Computed properties of Ni5Pt3Al2 (Pm)

Ni5Pt3Al2 was built from Ni4Al (I4/m) by replacing 37.5% of the Ni by Pt in an ordered pattern.

Method
The geometry is from r2SCAN (500 eV cutoff) under symmetry constraints. Values from PBEsol and the machine-learned potential PET-OMat-S follow a separate relaxation.

Computing times, on virtual CPUs of a shared AMD EPYC server
Method | k-points | One run
r2SCAN | 8×5×5 | 1.8 min on 1 CPU
PBEsol | 8×5×5 | 67 s on 1 CPU
r2SCAN+rVV10 | 8×5×5 | 64 s on 1 CPU
PET-OMat-S | n/a | under 1 s on 1 CPU
One run is the wall time to compute the 10-atom cell from scratch, at fixed geometry with those k-points, plus any analysis of its bands, orbitals and charges, which differs between methods.

The properties listed below are for a state with no moment on Ni. The density of states is a broadened average over interpolated bands, and can be 20% or more from the value at the Fermi level itself.

Properties
Property | Method and value
Formation energy (eV/atom) | r2SCAN gives −0.420, PBEsol gives −0.433, PET-OMat-S gives −0.436
Volume per atom (Å³) | r2SCAN gives 12.50, PBEsol gives 12.39, PET-OMat-S gives 12.81
Bulk modulus (GPa) | PBEsol gives 224, PET-OMat-S gives 196
Density of states within 0.4 eV of E_F (states/eV per atom) | r2SCAN gives 1.14, PBEsol gives 1.18

It has no band gap in r2SCAN, and the states at the Fermi level are mainly Ni d.

Stability
At 0 K, r2SCAN finds no imaginary vibration at the zone centre. Its r2SCAN energy of mixing from Ni4Al and Pt4Al in the I4/m structure is −65 meV/atom.

Structure
The crystal is monoclinic (Pm). Its primitive cell in JSON:
{"lattice_angstrom": [[0.0, 0.0, -3.726], [0.083, 5.8786, 0.0], [5.7079, 0.0829, 0.0]], "species": ["Al", "Al", "Ni", "Ni", "Ni", "Ni", "Ni", "Pt", "Pt", "Pt"], "fractional": [[0.0, 0.9967, 0.001], [0.5, 0.4998, 0.4946], [0.0, 0.2018, 0.3906], [0.5, 0.6877, 0.9028], [0.5, 0.3166, 0.1121], [0.0, 0.8057, 0.5983], [0.0, 0.5921, 0.2034], [0.5, 0.0891, 0.7089], [0.5, 0.8972, 0.2885], [0.0, 0.4132, 0.7998]]}